Relaxed structures: NbWCN

In NbWCN, every Nb atom was replaced by V or Cr. Each began in the structure of NbWCN, and the atoms and the lattice relaxed within its symmetry.

NbWCN (P3m1), relaxed in PBEsol (VASP):
{"group": "P3m1", "cell": {"a": 2.917, "c": 5.716}, "sites": [["C", "1b", "1/3", "2/3", 0.9882], ["N", "1b", "1/3", "2/3", 0.5106], ["Nb", "1c", "2/3", "1/3", 0.2494], ["W", "1c", "2/3", "1/3", 0.7518]]}

VWCN (P3m1), relaxed in PBEsol (VASP):
{"group": "P3m1", "cell": {"a": 2.827, "c": 5.468}, "sites": [["C", "1b", "1/3", "2/3", 0.0056], ["N", "1b", "1/3", "2/3", 0.4946], ["V", "1c", "2/3", "1/3", 0.2488], ["W", "1c", "2/3", "1/3", 0.7509]]}

VWCN (P3m1), held on the lattice of NbWCN, relaxed in PBEsol (VASP):
{"group": "P3m1", "cell": {"a": 2.917, "c": 5.716}, "sites": [["C", "1b", "1/3", "2/3", 0.0008], ["N", "1b", "1/3", "2/3", 0.5015], ["V", "1c", "2/3", "1/3", 0.2465], ["W", "1c", "2/3", "1/3", 0.7512]]}
